Monoclinic Hf5Se from first principles

This crystal was built from Zr5Te (C2/m) by replacing Zr by Hf, then replacing Te by Se.

The geometry is from r2SCAN (our DFT code, 500 eV cutoff) under symmetry constraints. Values from the hybrid HSE06 (our DFT code), PBEsol (our DFT code) and GAM (VASP) follow a separate relaxation.

Computing times, on virtual CPUs of a shared AMD EPYC server
Method | k-points | One run
r2SCAN (our DFT code) | 11×11×7 | 2.4 min on 2 CPUs
PBEsol (our DFT code) | 11×11×7 | 2.2 min on 1 CPU
GAM (VASP) | 11×11×7 | not given
r2SCAN+D3(BJ)-ATM (our DFT code) | 11×11×7 | 2 min on 2 CPUs
HSE06 (our DFT code) | 9×9×6 | 3.4 min on 12 CPUs
One run is the wall time to compute the 6-atom cell from scratch, at fixed geometry with those k-points, plus any analysis of its bands, orbitals and charges, which differs between methods.

The cell's proportions changed by 44% as it relaxed. A machine-learned potential finds that this structure, once disturbed, distorts and gains at least 92 meV per atom. HSE06 tends to make a metal's bands too wide and its moments too large, so a GGA is often nearer to measurement. GAM is a nonseparable gradient functional of the Minnesota family, made for molecules, including those with transition metals. The density of states is a broadened average over interpolated bands, and can be 20% or more from the value at the Fermi level itself.

The crystal is monoclinic (C2/m). Its primitive cell in extended XYZ format, in Å:
6
Lattice="6.1134 -1.6454 0.1233 6.1134 1.6454 0.1233 -1.7366 0 6.2202" pbc="T T T"
Hf 0 0 0
Hf 3.709 0 1.188
Hf 6.782 0 5.279
Hf 3.107 0 4.188
Hf 7.384 0 2.278
Se -0.868 0 3.11

Formation energy (eV/atom): r2SCAN gives −0.202, HSE06 gives −0.179, PBEsol gives −0.223, GAM gives −0.006
Volume per atom (Å³): r2SCAN gives 20.97, HSE06 gives 21.30, PBEsol gives 20.30, GAM gives 21.49
Density of states at E_F (states/eV per atom): r2SCAN gives 0.91, HSE06 gives 0.74, PBEsol gives 1.01, GAM gives 1.11
Highest phonon at Γ (cm⁻¹): r2SCAN gives 165, PBEsol gives 165

It has no band gap in r2SCAN, and the states at the Fermi level are mainly Hf d. It has none in HSE06 either. The machine-learned potential MACE-MPA-0 has no result, as it relaxes the crystal to another structure.

At 0 K, r2SCAN finds no imaginary vibration at the zone centre, though PBEsol finds it unstable against strain.